Relaxed structures: TiSi2

Films of TiSi2 with (100) faces were cut to different thicknesses. Each has the bulk's composition, and bare surfaces. The in-plane lattice was held at the bulk's, and all atoms relaxed.

The (100) surface of TiSi2 (Cmcm), 3.5 Å film, relaxed in PBE (GPAW):
12
Lattice="3.5821 0 0 0 13.5777 0 0 0 14.773" pbc="T T F"
Si 2.687 0.802 5.95
Si 0.896 12.776 5.95
Si 0.896 3.643 6.645
Si 2.687 9.935 6.645
Ti 2.687 5.499 7.103
Ti 0.896 8.078 7.103
Ti 0.896 1.29 7.67
Ti 2.687 12.288 7.67
Si 2.687 3.146 8.128
Si 0.896 10.431 8.128
Si 0.896 5.987 8.823
Si 2.687 7.591 8.823

The (100) surface of TiSi2 (Cmcm), 3.5 Å film, relaxed in LDA (CP2K):
12
Lattice="3.5244 0 0 0 13.3282 0 0 0 14.773" pbc="T T F"
Si 2.644 0.796 6.041
Si 0.882 12.533 6.041
Si 0.882 3.559 6.644
Si 2.644 9.77 6.644
Ti 2.644 5.4 7.043
Ti 0.882 7.928 7.043
Ti 0.882 1.264 7.73
Ti 2.644 12.064 7.73
Si 2.644 3.106 8.129
Si 0.882 10.223 8.129
Si 0.882 5.869 8.732
Si 2.644 7.46 8.732

The (100) surface of TiSi2 (Cmcm), 5.3 Å film, relaxed in PBE (GPAW):
18
Lattice="3.5821 0 0 0 13.5777 0 0 0 16.5461" pbc="T T F"
Si 2.687 0.802 6.318
Si 0.896 12.775 6.318
Si 0.896 3.338 6.509
Si 2.687 10.24 6.509
Ti 2.687 5.326 6.624
Ti 0.896 8.252 6.624
Ti 0.896 1.281 8.273
Si 2.687 3.269 8.273
Si 0.896 5.938 8.273
Si 2.687 7.64 8.273
Si 0.896 10.309 8.273
Ti 2.687 12.297 8.273
Ti 2.687 5.326 9.922
Ti 0.896 8.252 9.922
Si 0.896 3.338 10.037
Si 2.687 10.24 10.037
Si 2.687 0.802 10.228
Si 0.896 12.775 10.228

The (100) surface of TiSi2 (Cmcm), 5.3 Å film, relaxed in LDA (CP2K):
18
Lattice="3.5244 0 0 0 13.3282 0 0 0 16.5461" pbc="T T F"
Si 2.644 0.826 6.316
Si 0.882 12.502 6.316
Si 0.882 3.151 6.517
Si 2.644 10.177 6.517
Ti 2.644 5.15 6.696
Ti 0.882 8.178 6.696
Ti 0.882 1.179 8.273
Si 2.644 3.119 8.273
Si 0.882 5.836 8.273
Si 2.644 7.492 8.273
Si 0.882 10.209 8.273
Ti 2.644 12.15 8.273
Ti 2.644 5.15 9.85
Ti 0.882 8.178 9.85
Si 0.882 3.151 10.029
Si 2.644 10.177 10.029
Si 2.644 0.826 10.23
Si 0.882 12.502 10.23

The (100) surface of TiSi2 (Cmcm), 7.1 Å film, relaxed in PBE (GPAW):
24
Lattice="3.5821 0 0 0 13.5777 0 0 0 18.3191" pbc="T T F"
Si 2.687 0.805 6.417
Si 0.896 12.773 6.417
Si 0.896 3.242 6.523
Ti 2.687 5.251 6.54
Ti 0.896 8.327 6.54
Si 2.687 10.336 6.523
Si 0.896 5.966 8.13
Si 2.687 7.612 8.13
Si 2.687 3.308 8.234
Si 0.896 10.27 8.234
Ti 0.896 1.313 8.409
Ti 2.687 12.265 8.409
Ti 2.687 5.476 9.91
Ti 0.896 8.101 9.91
Si 0.896 3.481 10.085
Si 2.687 10.097 10.085
Si 2.687 0.823 10.189
Si 0.896 12.755 10.189
Ti 0.896 1.538 11.779
Si 2.687 3.547 11.796
Si 0.896 10.031 11.796
Ti 2.687 12.04 11.779
Si 0.896 5.984 11.903
Si 2.687 7.594 11.903

The (100) surface of TiSi2 (Cmcm), 7.1 Å film, relaxed in LDA (CP2K):
24
Lattice="3.5244 0 0 0 13.3282 0 0 0 18.3191" pbc="T T F"
Si 2.644 0.797 6.474
Si 0.882 12.531 6.474
Si 0.882 3.175 6.559
Ti 2.644 5.153 6.582
Ti 0.882 8.175 6.582
Si 2.644 10.153 6.559
Si 0.882 5.856 8.146
Si 2.644 7.472 8.146
Si 2.644 3.244 8.253
Si 0.882 10.084 8.253
Ti 0.882 1.287 8.428
Ti 2.644 12.042 8.428
Ti 2.644 5.378 9.892
Ti 0.882 7.951 9.892
Si 0.882 3.42 10.066
Si 2.644 9.908 10.066
Si 2.644 0.808 10.174
Si 0.882 12.52 10.174
Ti 0.882 1.511 11.737
Ti 2.644 11.817 11.737
Si 2.644 3.489 11.76
Si 0.882 5.867 11.845
Si 2.644 7.461 11.845
Si 0.882 9.839 11.76

The (100) surface of TiSi2 (Cmcm), 8.9 Å film, relaxed in PBE (GPAW):
30
Lattice="3.5821 0 0 0 13.5777 0 0 0 20.0922" pbc="T T F"
Si 2.688 0.785 6.34
Si 0.896 12.793 6.34
Si 0.896 3.393 6.505
Si 2.688 10.184 6.505
Ti 2.688 5.358 6.601
Ti 0.896 8.22 6.601
Si 2.688 3.339 8.227
Si 0.896 10.239 8.227
Ti 0.896 1.355 8.29
Si 0.896 5.968 8.255
Si 2.688 7.61 8.255
Ti 2.688 12.223 8.29
Si 2.688 0.808 10.046
Si 0.896 3.385 10.046
Ti 2.688 5.405 10.046
Ti 0.896 8.173 10.046
Si 2.688 10.193 10.046
Si 0.896 12.77 10.046
Ti 0.896 1.355 11.802
Si 0.896 5.968 11.837
Si 2.688 7.61 11.837
Ti 2.688 12.223 11.802
Si 2.688 3.339 11.865
Si 0.896 10.239 11.865
Ti 2.688 5.358 13.491
Ti 0.896 8.22 13.491
Si 0.896 3.393 13.587
Si 2.688 10.184 13.587
Si 2.688 0.785 13.752
Si 0.896 12.793 13.752

The (100) surface of TiSi2 (Cmcm), 8.9 Å film, relaxed in LDA (CP2K):
30
Lattice="3.5244 0 0 0 13.3282 0 0 0 20.0922" pbc="T T F"
Si 2.644 0.779 6.415
Si 0.882 12.549 6.415
Si 0.882 3.323 6.557
Si 2.644 10.005 6.557
Ti 2.644 5.257 6.666
Ti 0.882 8.071 6.666
Ti 0.882 1.327 8.327
Si 2.644 3.272 8.259
Si 0.882 5.859 8.291
Si 2.644 7.469 8.291
Si 0.882 10.056 8.259
Ti 2.644 12.001 8.327
Si 2.644 0.793 10.046
Si 0.882 3.326 10.046
Ti 2.644 5.306 10.046
Ti 0.882 8.022 10.046
Si 2.644 10.002 10.046
Si 0.882 12.535 10.046
Ti 0.882 1.327 11.765
Si 2.644 3.272 11.833
Si 0.882 5.859 11.801
Si 2.644 7.469 11.801
Si 0.882 10.056 11.833
Ti 2.644 12.001 11.765
Ti 2.644 5.257 13.426
Ti 0.882 8.071 13.426
Si 0.882 3.323 13.535
Si 2.644 10.005 13.535
Si 2.644 0.779 13.677
Si 0.882 12.549 13.677
